Relaxed structures: Rb2CaSnCl6

In Rb2CaSnCl6, one Rb atom in 6 (site 1 of 2) was replaced by Sr, Ba or Tl. All runs used one cell of 30 atoms, in which the atoms and the lattice relaxed.

Sr substituting for Rb (site 1 of 2) in Rb2CaSnCl6 (R3), 1 in 6, spin-polarized, relaxed in PBE (VASP):
30
Lattice="-3.8924 6.7418 0 3.8924 6.7418 0 0 0 -18.9794" pbc="T T T"
Sn 0 0 -18.815
Rb 0 8.989 -17.886
Cl 0.671 2.37 -17.324
Cl -2.175 4.976 -17.324
Cl 1.504 6.138 -17.324
Ca 0 4.494 -15.785
Cl -1.044 2.555 -13.982
Cl 2.202 4.56 -13.982
Cl -1.157 6.369 -13.982
Sn 0 8.989 -13.814
Sr 0 0 -12.928
Rb 0 4.494 -10.913
Cl 1.827 7.216 -10.94
Cl -2.449 8.293 -10.94
Cl 0.622 11.458 -10.94
Ca 0 0 -9.15
Rb 0 8.989 -8.667
Cl -0.717 2.179 -7.692
Cl 2.364 5.031 -7.692
Cl -1.647 6.273 -7.692
Sn 0 4.494 -6.106
Rb 0 0 -4.711
Cl 1.607 2.888 -4.448
Cl -2.195 3.906 -4.448
Cl 0.588 6.69 -4.448
Ca 0 8.989 -3.081
Rb 0 4.494 -1.523
Cl -1.647 7.422 -1.467
Cl 2.181 8.346 -1.467
Cl -0.534 11.199 -1.467

Ba substituting for Rb (site 1 of 2) in Rb2CaSnCl6 (R3), 1 in 6, spin-polarized, relaxed in PBE (VASP):
30
Lattice="-3.9508 6.843 0 3.9508 6.843 0 0 0 -18.3006" pbc="T T T"
Sn 0 0 -18.165
Cl 0.699 2.197 -16.495
Cl -2.397 5.139 -16.495
Cl 1.699 6.35 -16.495
Rb 0 9.124 -15.716
Ca 0 4.562 -15.138
Ba 0 0 -13.559
Cl -1.368 2.793 -13.601
Cl 2.216 4.262 -13.601
Cl -0.848 6.631 -13.601
Sn 0 9.124 -11.269
Cl 1.948 7.111 -10.977
Cl -2.717 8.444 -10.977
Cl 0.77 11.817 -10.977
Rb 0 4.562 -10.823
Ca 0 0 -9.128
Cl -0.629 2.266 -7.691
Cl 2.303 5.166 -7.691
Cl -1.674 6.255 -7.691
Rb 0 9.124 -7.176
Sn 0 4.562 -6.143
Cl 0.575 6.907 -4.523
Cl -2.208 9.735 -4.523
Cl 1.633 10.731 -4.523
Rb 0 0 -4.261
Ca 0 9.124 -2.902
Rb 0 4.562 -1.773
Cl -1.675 7.427 -1.54
Cl 2.307 8.522 -1.54
Cl -0.632 11.423 -1.54

Tl substituting for Rb (site 1 of 2) in Rb2CaSnCl6 (R3), 1 in 6, relaxed in PBE (VASP):
30
Lattice="-3.8809 6.722 0 3.8809 6.722 0 0 0 -18.8715" pbc="T T T"
Sn 0 0 -18.735
Cl 0.604 2.366 -17.295
Cl -2.134 5.016 -17.295
Cl 1.53 6.062 -17.295
Rb 0 8.963 -16.96
Ca 0 4.481 -15.639
Cl -1.611 2.802 -14.156
Cl 2.26 3.926 -14.156
Cl -0.649 6.716 -14.156
Tl 0 0 -13.525
Sn 0 8.963 -12.54
Cl 1.748 7.282 -11.003
Cl -2.33 8.289 -11.003
Cl 0.582 11.317 -11.003
Rb 0 4.481 -10.643
Ca 0 0 -9.336
Cl -0.584 2.247 -7.887
Cl 2.227 5.093 -7.887
Cl -1.643 6.104 -7.887
Rb 0 8.963 -7.436
Sn 0 4.481 -6.191
Cl 0.582 6.817 -4.683
Cl -2.15 9.531 -4.683
Cl 1.567 10.54 -4.683
Rb 0 0 -4.273
Ca 0 8.963 -3.038
Cl -1.656 7.349 -1.571
Cl 2.225 8.335 -1.571
Cl -0.569 11.204 -1.571
Rb 0 4.481 -1.183
